Relaxed structures: Bi2Sb2STe5

In Bi2Sb2STe5, one S atom in 4 was replaced by Cl, As or Br. All runs used one cell of 40 atoms, in which the atoms and the lattice relaxed.

Bi2Sb2STe5 (Pm), relaxed in r2SCAN+D3(BJ):
{"group": "Pm", "cell": {"a": 7.408, "b": 4.282, "c": 10.63, "beta": 102.41}, "sites": [["Bi", "1b", 0.1143, 0.5, 0.8006], ["Bi", "1b", 0.8955, 0.5, 0.1942], ["S", "1a", 0.2482, 0, 0.6725], ["Sb", "1a", 0.3907, 0, 0.1907], ["Sb", "1a", 0.5842, 0, 0.7969], ["Te", "1a", 0.0027, 0, 0.9896], ["Te", "1a", 0.7753, 0, 0.3593], ["Te", "1b", 0.2845, 0.5, 0.3583], ["Te", "1b", 0.4982, 0.5, 0.9994], ["Te", "1b", 0.7065, 0.5, 0.6386]]}

Bi2Sb2STe5 (Pm), relaxed in PBE+D3(BJ):
{"group": "Pm", "cell": {"a": 7.383, "b": 4.271, "c": 10.304, "beta": 102.9}, "sites": [["Bi", "1b", 0.1116, 0.5, 0.7889], ["Bi", "1b", 0.8969, 0.5, 0.1946], ["S", "1a", 0.2432, 0, 0.6586], ["Sb", "1a", 0.3947, 0, 0.201], ["Sb", "1a", 0.5863, 0, 0.7973], ["Te", "1a", 0.001, 0, 0.9865], ["Te", "1a", 0.7828, 0, 0.3711], ["Te", "1b", 0.2863, 0.5, 0.3727], ["Te", "1b", 0.4958, 0.5, 0.0008], ["Te", "1b", 0.7014, 0.5, 0.6285]]}

Cl substituting for S in Bi2Sb2STe5 (Pm), 1 in 4, relaxed in r2SCAN+D3(BJ):
40
Lattice="5.0554 0 10.3372 -7.4 8.703 -0.0906 -7.4 -8.703 -0.0906" pbc="T T T"
Te -3.718 -2.176 -0.033
Te -3.718 2.176 -0.033
Bi -8.61 -2.191 1.835
Bi -8.61 2.191 1.835
Sb -4.934 -4.338 1.904
Sb -4.963 0 1.898
Sb -4.934 4.338 1.904
Bi -1.245 -2.16 2.025
Sb -12.303 0 2.017
Bi -1.245 2.16 2.025
Te -2.499 -4.363 3.648
Te -6.142 -2.18 3.599
Te -9.867 0 3.572
Te -6.142 2.18 3.599
Te -2.499 4.363 3.648
Te -6.135 -6.512 3.659
Te -2.531 0 3.68
Te -6.135 6.512 3.659
Te -3.648 -6.542 6.539
Te -3.692 -2.207 6.523
Te -3.692 2.207 6.523
Te -3.648 6.542 6.539
S -7.154 -4.361 6.799
S -7.114 0 6.771
Cl 0.03 0 6.764
S -7.154 4.361 6.799
Bi -8.369 -2.182 8.021
Bi -8.369 2.182 8.021
Sb -4.933 0 8.141
Sb -4.962 -4.362 8.166
Bi -1.116 -2.273 8.226
Bi -1.116 2.273 8.226
Sb -4.962 4.362 8.166
Sb 2.744 0 8.394
Te -9.735 0 9.953
Te -2.306 -4.368 10.102
Te -2.297 0 10.117
Te -2.306 4.368 10.102
Te -6.078 -2.165 10.186
Te -6.078 2.165 10.186

Cl substituting for S in Bi2Sb2STe5 (Pm), 1 in 4, relaxed in PBE+D3(BJ):
40
Lattice="5.0273 0 10.0314 -7.3903 8.6409 -0.0726 -7.3903 -8.6409 -0.0726" pbc="T T T"
Te -3.723 -2.157 -0.026
Te -3.723 2.157 -0.026
Bi -8.6 -2.167 1.831
Bi -8.6 2.167 1.831
Sb -4.938 -4.315 1.945
Sb -4.938 4.315 1.945
Bi -1.246 -2.146 1.999
Sb -12.294 0 2.005
Sb -4.973 0 1.955
Bi -1.246 2.146 1.999
Te -6.156 -2.167 3.643
Te -9.827 0 3.609
Te -6.156 2.167 3.643
Te -6.143 -6.456 3.672
Te -2.481 -4.34 3.675
Te -2.525 0 3.708
Te -2.481 4.34 3.675
Te -6.143 6.456 3.672
Te -3.705 -2.188 6.24
Te -3.705 2.188 6.24
Te -3.68 -6.496 6.255
Te -3.68 6.496 6.255
S -7.128 0 6.449
S -7.167 -4.322 6.483
Cl 0.099 0 6.475
S -7.167 4.322 6.483
Bi -8.382 -2.151 7.72
Bi -8.382 2.151 7.72
Sb -4.959 -4.332 7.92
Bi -1.118 -2.279 7.917
Sb -4.928 0 7.904
Bi -1.118 2.279 7.917
Sb -4.959 4.332 7.92
Sb 2.677 0 8.131
Te -9.715 0 9.704
Te -2.33 -4.354 9.795
Te -2.322 0 9.8
Te -2.33 4.354 9.795
Te -6.103 -2.145 9.918
Te -6.103 2.145 9.918

As substituting for S in Bi2Sb2STe5 (Pm), 1 in 4, relaxed in r2SCAN+D3(BJ):
40
Lattice="5.0519 0 10.3081 -7.4381 8.5274 -0.0684 -7.4381 -8.5274 -0.0684" pbc="T T T"
Te -11.153 -2.14 -0.095
Te -11.153 2.14 -0.095
Te -3.741 -2.125 -0.026
Te -3.741 2.125 -0.026
Sb -5.016 -4.242 1.908
Sb -12.489 0 1.891
Sb -4.983 0 1.947
Sb -5.016 4.242 1.908
Bi -1.249 -2.16 1.999
Bi -8.679 -2.121 1.964
Bi -8.679 2.121 1.964
Bi -1.249 2.16 1.999
Te -6.2 -6.391 3.677
Te -2.545 -4.275 3.721
Te -6.19 -2.133 3.672
Te -9.972 0 3.668
Te -2.571 0 3.713
Te -6.19 2.133 3.672
Te -2.545 4.275 3.721
Te -6.2 6.391 3.677
Te -3.666 -6.386 6.479
Te -3.695 -2.135 6.485
As 0.184 0 6.515
Te -3.695 2.135 6.485
Te -3.666 6.386 6.479
S -7.156 -4.258 6.809
S -7.179 0 6.841
S -7.156 4.258 6.809
Sb 2.402 0 8.023
Sb -4.992 -4.263 8.139
Bi -1.013 -2.046 8.088
Sb -4.979 0 8.133
Bi -1.013 2.046 8.088
Sb -4.992 4.263 8.139
Bi -8.478 -2.14 8.174
Bi -8.478 2.14 8.174
Te -9.758 0 10.109
Te -2.334 0 10.13
Te -2.35 -4.291 10.2
Te -2.35 4.291 10.2

As substituting for S in Bi2Sb2STe5 (Pm), 1 in 4, relaxed in PBE+D3(BJ):
40
Lattice="5.0249 0 10.0033 -7.4081 8.5102 -0.0617 -7.4081 -8.5102 -0.0617" pbc="T T T"
Te -11.135 -2.132 -0.062
Te -11.135 2.132 -0.062
Te -3.746 -2.108 -0.013
Te -3.746 2.108 -0.013
Bi -8.635 -2.116 1.894
Bi -1.23 -2.147 1.937
Sb -12.429 0 1.918
Bi -8.635 2.116 1.894
Bi -1.23 2.147 1.937
Sb -4.975 -4.226 1.961
Sb -4.963 0 2.002
Sb -4.975 4.226 1.961
Te -6.195 -6.376 3.709
Te -2.511 -4.263 3.71
Te -6.191 -2.131 3.703
Te -9.907 0 3.658
Te -2.517 0 3.716
Te -6.191 2.131 3.703
Te -2.511 4.263 3.71
Te -6.195 6.376 3.709
Te -3.671 -6.369 6.21
Te -3.699 -2.131 6.222
As 0.195 0 6.157
Te -3.699 2.131 6.222
Te -3.671 6.369 6.21
S -7.149 -4.252 6.488
S -7.152 0 6.519
S -7.149 4.252 6.488
Bi -8.451 -2.131 7.828
Bi -1.016 -2.068 7.755
Sb 2.38 0 7.793
Bi -8.451 2.131 7.828
Bi -1.016 2.068 7.755
Sb -4.964 -4.258 7.925
Sb -4.945 0 7.92
Sb -4.964 4.258 7.925
Te -9.735 0 9.792
Te -2.322 0 9.815
Te -2.351 -4.276 9.854
Te -2.351 4.276 9.854

Br substituting for S in Bi2Sb2STe5 (Pm), 1 in 4, relaxed in r2SCAN+D3(BJ):
40
Lattice="5.0542 0 10.3613 -7.4106 8.7108 -0.0842 -7.4106 -8.7108 -0.0842" pbc="T T T"
Te -3.721 -2.163 -0.034
Te -3.721 2.163 -0.034
Sb -4.938 -4.348 1.907
Bi -8.615 -2.199 1.851
Sb -4.99 0 1.913
Bi -8.615 2.199 1.851
Sb -4.938 4.348 1.907
Bi -1.261 -2.153 2.04
Sb -12.297 0 1.987
Bi -1.261 2.153 2.04
Te -6.126 -6.506 3.638
Te -6.153 -2.18 3.613
Te -9.883 0 3.574
Te -6.153 2.18 3.613
Te -6.126 6.506 3.638
Te -2.506 -4.361 3.656
Te -2.555 0 3.696
Te -2.506 4.361 3.656
Te -3.645 -6.547 6.564
Te -3.715 -2.218 6.567
Br 0.06 0 6.649
Te -3.715 2.218 6.567
Te -3.645 6.547 6.564
S -7.179 -4.374 6.842
S -7.133 0 6.808
S -7.179 4.374 6.842
Bi -8.39 -2.182 8.056
Bi -8.39 2.182 8.056
Sb -4.982 -4.37 8.197
Sb -4.961 0 8.183
Sb -4.982 4.37 8.197
Bi -1.145 -2.302 8.29
Bi -1.145 2.302 8.29
Sb 2.764 0 8.407
Te -9.738 0 9.996
Te -2.327 -4.392 10.151
Te -6.089 -2.173 10.223
Te -2.322 0 10.164
Te -6.089 2.173 10.223
Te -2.327 4.392 10.151

Br substituting for S in Bi2Sb2STe5 (Pm), 1 in 4, relaxed in PBE+D3(BJ):
40
Lattice="5.0245 0 10.053 -7.4002 8.6457 -0.0655 -7.4002 -8.6457 -0.0655" pbc="T T T"
Te -3.725 -2.147 -0.029
Te -3.725 2.147 -0.029
Bi -8.612 -2.171 1.85
Bi -8.612 2.171 1.85
Sb -4.94 -4.311 1.937
Sb -4.94 4.311 1.937
Bi -1.255 -2.141 2.015
Sb -12.301 0 2.012
Sb -4.987 0 1.955
Bi -1.255 2.141 2.015
Te -6.16 -2.17 3.648
Te -9.84 0 3.626
Te -6.16 2.17 3.648
Te -6.136 -6.442 3.662
Te -2.489 -4.341 3.683
Te -2.554 0 3.719
Te -2.489 4.341 3.683
Te -6.136 6.442 3.662
Te -3.682 -6.497 6.283
Te -3.724 -2.195 6.271
Te -3.724 2.195 6.271
Te -3.682 6.497 6.283
Br 0.102 0 6.363
S -7.191 -4.324 6.524
S -7.149 0 6.483
S -7.191 4.324 6.524
Bi -8.4 -2.147 7.762
Bi -8.4 2.147 7.762
Sb -4.98 -4.339 7.95
Sb -4.942 0 7.93
Sb -4.98 4.339 7.95
Bi -1.151 -2.307 7.97
Bi -1.151 2.307 7.97
Sb 2.695 0 8.156
Te -2.355 -4.378 9.846
Te -9.723 0 9.758
Te -2.341 0 9.832
Te -2.355 4.378 9.846
Te -6.113 -2.149 9.951
Te -6.113 2.149 9.951
